Crystal record: Zr3RuZn2 (P-3m1)

The starting structure is a calculated one from the Alexandria database (agm005839082).

We optimised the atoms and lattice with plane-wave r2SCAN in our DFT code, keeping the symmetry. For comparison we relaxed it with PBEsol (our DFT code) and the machine-learned potential MACE-MPA-0.

Computing times, on virtual CPUs of a shared AMD EPYC server
Method | k-points | One run
r2SCAN (our DFT code) | 6×6×4 | 25 s on 1 CPU
r2SCAN (VASP) | 6×6×4 | not given
PBEsol (our DFT code) | 6×6×4 | 15 s on 1 CPU
r2SCAN+SOC (our DFT code) | 6×6×4 | 34 s on 1 CPU
SCAN+rVV10 (VASP) | 6×6×4 | not given
HSE06 (VASP) | 3×3×2 | not given
MACE-MPA-0 | n/a | under 1 s on 1 CPU
One run is the wall time to compute the 6-atom cell from scratch, at fixed geometry with those k-points, plus any analysis of its bands, orbitals and charges, which differs between methods.

{"space_group": "P-3m1 (No. 164)", "abc_angstrom": [4.648, 4.648, 5.78], "angles": [90, 90, 120], "sites": [["Zn", "2d", 0.3333, 0.6667, 0.1739], ["Zr", "1a", 0, 0, 0], ["Zr", "2d", 0.6667, 0.3333, 0.3332], ["Ru", "1b", 0, 0, 0.5]]}

At 0 K, PBEsol finds no imaginary vibration at the zone centre.

Property | Method and value
Formation energy (eV/atom) | r2SCAN gives −0.405, PBEsol gives −0.360, MACE-MPA-0 gives −0.361
Volume per atom (Å³) | r2SCAN gives 18.02, PBEsol gives 17.54, MACE-MPA-0 gives 18.18
Bulk modulus (GPa) | PBEsol gives 140, MACE-MPA-0 gives 131
Shear modulus (GPa) | PBEsol gives 41, MACE-MPA-0 gives 42
Debye temperature from elasticity (K) | PBEsol gives 291, MACE-MPA-0 gives 298
Highest TO phonon at Γ (cm⁻¹) | PBEsol gives 225, MACE-MPA-0 gives 195

It has no band gap in r2SCAN.